Relaxed structures: SiSn

Biaxial strain was applied to SiSn in the (001) plane. Positive strain is tensile. The atoms and the rest of the lattice relaxed, so that the only stress is the imposed one.

SiSn (Fm-3m), -1.5% biaxial strain in the (001) plane, relaxed in PBE (VASP):
{"group": "I4/mmm", "cell": {"a": 3.937, "c": 5.664}, "sites": [["Si", "2b", 0, 0, 0.5], ["Sn", "2a", 0, 0, 0]]}

SiSn (Fm-3m), -0.75% biaxial strain in the (001) plane, relaxed in PBE (VASP):
{"group": "I4/mmm", "cell": {"a": 3.967, "c": 5.656}, "sites": [["Si", "2b", 0, 0, 0.5], ["Sn", "2a", 0, 0, 0]]}

SiSn (Fm-3m), +0.75% biaxial strain in the (001) plane, relaxed in PBE (VASP):
{"group": "I4/mmm", "cell": {"a": 4.027, "c": 5.649}, "sites": [["Si", "2b", 0, 0, 0.5], ["Sn", "2a", 0, 0, 0]]}

SiSn (Fm-3m), +1.5% biaxial strain in the (001) plane, relaxed in PBE (VASP):
{"group": "I4/mmm", "cell": {"a": 4.057, "c": 5.645}, "sites": [["Si", "2b", 0, 0, 0.5], ["Sn", "2a", 0, 0, 0]]}

SiSn (Fm-3m), +1.5% biaxial strain in the (001) plane, other dimensions held, relaxed in PBE (VASP):
{"group": "I4/mmm", "cell": {"a": 4.057, "c": 5.653}, "sites": [["Si", "2b", 0, 0, 0.5], ["Sn", "2a", 0, 0, 0]]}
